MgCdSeS (Pm)

MgCdSeS was built from MgHgSe2 (Pmn21) by replacing 50% of the Se by S in an ordered pattern, then replacing Hg by Cd.

Method
Structure relaxed by HSE06 in our DFT code. Also run on that structure: the hybrid DD-RSH-CAM+SOC (our DFT code). Relaxed separately: r2SCAN (our DFT code) and the machine-learned potential MACE-MPA-0.

Computing times, on virtual CPUs of a shared AMD EPYC server
Method | k-points | One run
HSE06 (our DFT code) | 5×2×4 | 66 s on 2 CPUs
r2SCAN (our DFT code) | 7×3×5 | 78 s on 1 CPU
GLLB-SC (GPAW) | 7×3×5 | not given
TASK (GPAW) | 7×3×5 | not given
DD-RSH-CAM+SOC (our DFT code) | 4×2×3 | 5.3 min on 4 CPUs
MACE-MPA-0 | n/a | under 1 s on 1 CPU
One run is the wall time to compute the 8-atom cell from scratch, at fixed geometry with those k-points, plus any analysis of its bands, orbitals and charges, which differs between methods. One run of DD-RSH-CAM+SOC (our DFT code) leaves out the run for its permittivity. Semilocal runs correct the energies, forces and stresses of HSE06 (our DFT code) for a coarse k-mesh, and a single run's time leaves them out.

The formation energy's elemental references include the S8 molecule. DD-RSH-CAM is a range-separated dielectric-dependent hybrid on PBE, with full exact exchange at short range and a share 1/ε∞ at long range. Its range is here the published mean, and isn't fitted. By the cell's electronic permittivity in r2SCAN, 1/ε∞ is 20.6%. The HSE06 k-mesh is coarse, which can put its gap about 0.05 eV off.

Structure
The crystal is monoclinic (Pm). Its primitive cell in extended XYZ format, in Å:
8
Lattice="4.1826 0 0 0 8.3488 0.0003 0 0.0002 5.905" pbc="T T T"
Mg 0 1.022 5.814
Mg 2.091 7.342 3.03
S 0 3.077 4.463
S 0 7.371 4.359
Se 2.091 5.274 1.518
Se 2.091 0.975 1.4
Cd 0 5.251 5.815
Cd 2.091 3.084 2.988

Mg has 2 S at 2.46 to 2.48 and 2 Se at 2.56 to 2.57 Å; Cd has 2 S at 2.56 to 2.57 and 2 Se at 2.64 Å.

Stability
At 0 K, HSE06 finds no imaginary vibration at the zone centre.

Properties
Property | Method and value
Band gap (eV) | HSE06 gives 2.54, r2SCAN gives 2.10, DD-RSH-CAM+SOC gives 3.15
Formation energy (eV/atom) | HSE06 gives −1.126, r2SCAN gives −1.172, MACE-MPA-0 gives −0.980
Volume per atom (Å³) | HSE06 gives 25.78, r2SCAN gives 25.69, MACE-MPA-0 gives 26.68
Bulk modulus (GPa) | MACE-MPA-0 gives 47
Harmonic-mean electron mass (m_e) | r2SCAN gives 0.204
Shear modulus (GPa) | MACE-MPA-0 gives 16
Debye temperature from elasticity (K) | MACE-MPA-0 gives 225

In HSE06 the gap is nearly direct.